Relaxed structures: MgGdNi4

In MgGdNi4, every Ni atom was replaced by Fe, Co or Ir. Each began in the structure of MgGdNi4, and the atoms and the lattice relaxed within its symmetry.

MgGdNi4 (F-43m), spin-polarized, relaxed in LAK (VASP):
{"group": "F-43m", "cell": {"a": 7.084}, "sites": [["Gd", "4a", 0, 0, 0], ["Mg", "4c", 0.25, 0.25, 0.25], ["Ni", "16e", 0.1236, 0.1236, 0.6236]]}

MgGdIr4 (F-43m), held on the lattice of MgGdNi4, spin-polarized, relaxed in PBEsol (VASP):
{"group": "F-43m", "cell": {"a": 6.919}, "sites": [["Gd", "4a", 0, 0, 0], ["Ir", "16e", 0.1247, 0.1247, 0.6247], ["Mg", "4c", 0.25, 0.25, 0.25]]}
